Relaxed structures: ZrSnS4

Sheets with different numbers of (100) layers were taken from layered ZrSnS4, stacked as in the bulk. Indices refer to the conventional cell of the ordered crystal (P2/m). On the hexagonal axes of the simpler crystal in which Zr and Sn aren't told apart, (100) is of the type {0001}. Each sheet stands free in vacuum, and its atoms and in-plane lattice relaxed.

ZrSnS4 (P2/m), relaxed in rev-vdW-DF2 (Quantum ESPRESSO):
{"group": "P2/m", "cell": {"a": 5.817, "b": 3.664, "c": 6.451, "beta": 92.03}, "sites": [["S", "2m", 0.2538, 0, 0.6658], ["S", "2n", 0.2526, 0.5, 0.1717], ["Sn", "1a", 0, 0, 0], ["Zr", "1f", 0, 0.5, 0.5]]}

A sheet of ZrSnS4 (P2/m), 1 layer, relaxed in rev-vdW-DF2 (Quantum ESPRESSO):
6
Lattice="3.6607 0 0 0 6.4289 0 0 0 15.9615" pbc="T T F"
S 0 2.195 6.508
S 1.83 5.385 6.507
Sn 0 0 7.981
Zr 1.83 3.214 7.981
S 1.83 1.044 9.455
S 0 4.234 9.454

A sheet of ZrSnS4 (P2/m), 2 layers, relaxed in rev-vdW-DF2 (Quantum ESPRESSO):
12
Lattice="3.6605 0 0 0 6.4306 0 0 0 21.798" pbc="T T F"
S 0 2.207 6.487
S 1.83 5.37 6.483
Sn 0 0.01 7.932
Zr 1.83 3.207 7.986
S 1.83 1.028 9.428
S 0 4.235 9.442
S 0 1.992 12.356
S 1.83 5.199 12.37
Zr 1.83 3.02 13.812
Sn 0 6.217 13.866
S 1.83 0.857 15.315
S 0 4.021 15.311
